Crystal record: V4FeMo3 (Fmmm)

V4FeMo3 was built from VMo (Cmmm) by replacing 25% of the Mo by W in an ordered pattern, then replacing W by Fe.

How was it computed?
We optimised the atoms and lattice with plane-wave r2SCAN in our DFT code, keeping the symmetry. For comparison we relaxed it with the hybrid HSE06 (our DFT code) and PBEsol (our DFT code).

Computing times, on virtual CPUs of a shared AMD EPYC server
Method | k-points | One run
r2SCAN (our DFT code) | 9×9×9 | 68 s on 1 CPU
PBEsol (our DFT code) | 9×9×9 | 57 s on 1 CPU
OFR2 (VASP) | 9×9×9 | not given
r2SCAN+rVV10 (our DFT code) | 9×9×9 | 46 s on 1 CPU
HSE06 (our DFT code) | 7×7×7 | 40 s on 6 CPUs
HISS (our DFT code) | 7×7×7 | 54 s on 6 CPUs
One run is the wall time to compute the 8-atom cell from scratch, at fixed geometry with those k-points, plus any analysis of its bands, orbitals and charges, which differs between methods.

The properties listed below are for a state with no moment on Fe. HSE06 tends to make a metal's bands too wide and its moments too large, so a GGA is often nearer to measurement. The density of states is a broadened average over interpolated bands, and can be 20% or more from the value at the Fermi level itself.

Where are the atoms?
data_V4FeMo3
_symmetry_space_group_name_H-M 'Fmmm'
_symmetry_Int_Tables_number 69
_cell_length_a 6.025
_cell_length_b 8.371
_cell_length_c 8.683
_cell_angle_alpha 90
_cell_angle_beta 90
_cell_angle_gamma 90
loop_
_atom_site_label
_atom_site_fract_x
_atom_site_fract_y
_atom_site_fract_z
V1 0.25 0.25 0
V2 0 0.25 0.25
Fe1 0 0 0
Mo1 0.25 0 0.25
Mo2 0 0 0.5

What does the calculation predict?
Formation energy (eV/atom): r2SCAN gives −0.018, HSE06 gives 0.066, PBEsol gives −0.087
Volume per atom (Å³): r2SCAN gives 13.69, HSE06 gives 13.50, PBEsol gives 13.42
Bulk modulus (GPa): HSE06 gives 249, PBEsol gives 243
Density of states at E_F (states/eV per atom): r2SCAN gives 0.68, HSE06 gives 0.48, PBEsol gives 0.74
Shear modulus (GPa): HSE06 gives 101, PBEsol gives 94
Debye temperature from elasticity (K): HSE06 gives 484, PBEsol gives 469

It has no band gap in r2SCAN, and the states at the Fermi level are mainly V d and Mo d. It has none in HSE06 or HISS either.

What is known of its stability?
At 0 K, r2SCAN finds no imaginary vibration at the zone centre, though the machine-learned potential SevenNet-0 finds it unstable against strain.